Computed properties of Zr2AgCu (P4mm)

Zr2AgCu was modelled from Ti2AgCu (P4mm) by replacing Ti by Zr.

Method
Structure relaxed by r2SCAN in our DFT code. Relaxed separately: PBEsol (our DFT code).

Computing times, on virtual CPUs of a shared AMD EPYC server
Method | k-points | One run
r2SCAN (our DFT code) | 13×13×7 | 63 s on 1 CPU
PBEsol (our DFT code) | 13×13×7 | 36 s on 1 CPU
LAK (VASP) | 13×13×7 | not given
TM (VASP) | 13×13×7 | not given
HSE06 (our DFT code) | 11×11×6 | 74 s on 6 CPUs
One run is the wall time to compute the 4-atom cell from scratch, at fixed geometry with those k-points, plus any analysis of its bands, orbitals and charges, which differs between methods.

The plasma energy is the unscreened one, from the bands' slopes on the Fermi surface, which was sampled on a fine grid of its own, and not on the k-mesh. It is not the plasmon's energy, which is shifted by transitions between bands. Among metals that have been measured, Drude fits to optical data mostly come within 10% of such values for simple and noble metals. They are up to about 40% lower for transition metals and their compounds, and lower still for strongly correlated ones. The mean over directions is a root mean square. The resistivity is only the part that phonons cause in a perfect, ordered crystal, by the Boltzmann equation with harmonic phonons and no thermal expansion. In tests, half of 74 compounds measured 1.1 to 2 times r2SCAN's value, or 1.2 to 2.1 times PBEsol's, in part from their defects. A quarter measured more, carbides often several times as much, and a few about a third less than was computed. The mean over directions is the inverse of the mean conductivity, and is near a polycrystal's value.

Structure
The crystal is tetragonal (P4mm). Its primitive cell in fractional coordinates:
a, b, c = 3.384, 3.384, 6.527 Å; α, β, γ = 90°, 90°, 90°
Zr 0 0 0.9765
Zr 0.5 0.5 0.2791
Cu 0 0 0.507
Ag 0.5 0.5 0.7194

Stability
At 0 K, r2SCAN finds no imaginary vibration in a supercell of 128 atoms.

Properties
Method | Formation energy (eV/atom) | Volume per atom (Å³) | Resistivity from phonons at 300 K (mean over directions), in μΩ cm | Drude plasma energy (mean over directions), in eV
r2SCAN | −0.113 | 18.68 | 18.4 | 4.61
PBEsol | −0.130 | 18.14 | 16.3 | 4.75

It has no band gap in r2SCAN, and the states at the Fermi level are mainly Zr d. It has none in HSE06 either.